Tetragonal MoRuAl from first principles

The starting structure is a calculated one from the Alexandria database (agm003158779).

How was it computed?
Structure relaxed by r2SCAN in our DFT code. Relaxed separately: PBEsol (our DFT code).

Computing times, on virtual CPUs of a shared AMD EPYC server
Method | k-points | One run
r2SCAN (our DFT code) | 13×13×13 | 36 s on 1 CPU
PBEsol (our DFT code) | 13×13×13 | 18 s on 1 CPU
TM (VASP) | 13×13×13 | not given
MS2 (GPAW) | 13×13×13 | not given
HSE06 (our DFT code) | 11×11×11 | 50 s on 4 CPUs
RPA@r2SCAN (VASP) | n/a | not given
PBEsol+DMFT (w2dynamics) | 20×20×20 | not given
One run is the wall time to compute the 3-atom cell from scratch, at fixed geometry with those k-points, plus any analysis of its bands, orbitals and charges, which differs between methods. The RPA's time for a cell covers about twenty starts of its program, on the primitive cell and several k-meshes, which count as one run. DMFT's k-points and times are for primitive cells, which can have fewer atoms, and one run covers its bands and all the iterations of its loop.

The plasma energy is the unscreened one, from the bands' slopes on the Fermi surface, which was sampled on a fine grid of its own, and not on the k-mesh. It is not the plasmon's energy, which is shifted by transitions between bands. Among metals that have been measured, Drude fits to optical data mostly come within 10% of such values for simple and noble metals. They are up to about 40% lower for transition metals and their compounds, and lower still for strongly correlated ones. The mean over directions is a root mean square. The resistivity is only the part that phonons cause in a perfect, ordered crystal, by the Boltzmann equation with harmonic phonons and no thermal expansion. In tests, half of 74 compounds measured 1.1 to 2 times r2SCAN's value, or 1.2 to 2.1 times PBEsol's, in part from their defects. A quarter measured more, carbides often several times as much, and a few about a third less than was computed. The mean over directions is the inverse of the mean conductivity, and is near a polycrystal's value.

What does the calculation predict?
Property | Method and value
Formation energy (eV/atom) | r2SCAN gives −0.409, PBEsol gives −0.369
Volume per atom (Å³) | r2SCAN gives 14.17, PBEsol gives 14.02
Resistivity from phonons at 300 K (mean over directions), in μΩ cm | r2SCAN gives 15.1, PBEsol gives 14.9
Drude plasma energy (mean over directions), in eV | r2SCAN gives 4.69, PBEsol gives 4.61

It has no band gap in r2SCAN, and the states at the Fermi level are mainly Mo d and Ru d. It has none in HSE06 either. Dynamical mean-field theory (PBEsol+DMFT in w2dynamics; U = 3.2 eV and J = 0.53 eV on Mo d; U = 4.7 eV and J = 0.62 eV on Ru d) describes the paramagnet at 600 K. Such results depend on U and J. The paramagnet is a Fermi liquid. It has a mass enhancement of 1.1 and no large unscreened d moment.

What is known of its stability?
At 0 K, r2SCAN finds no imaginary vibration in a supercell of 375 atoms. The RPA's numerical error is about 5 meV per atom in a crystal with a clear gap and 15 in one without, or at times three times that, so it doesn't resolve smaller differences. In RPA@r2SCAN (VASP), at the r2SCAN geometry, this crystal's formation energy from the elements is −0.374 eV/atom.

Where are the atoms?
The crystal is tetragonal, I4mm (No. 107), with a = 2.947 Å, c = 9.796 Å. Its sites are Al 2a (0, 0, 0.321); Mo 2a (0, 0, 0.001); Ru 2a (0, 0, 0.666).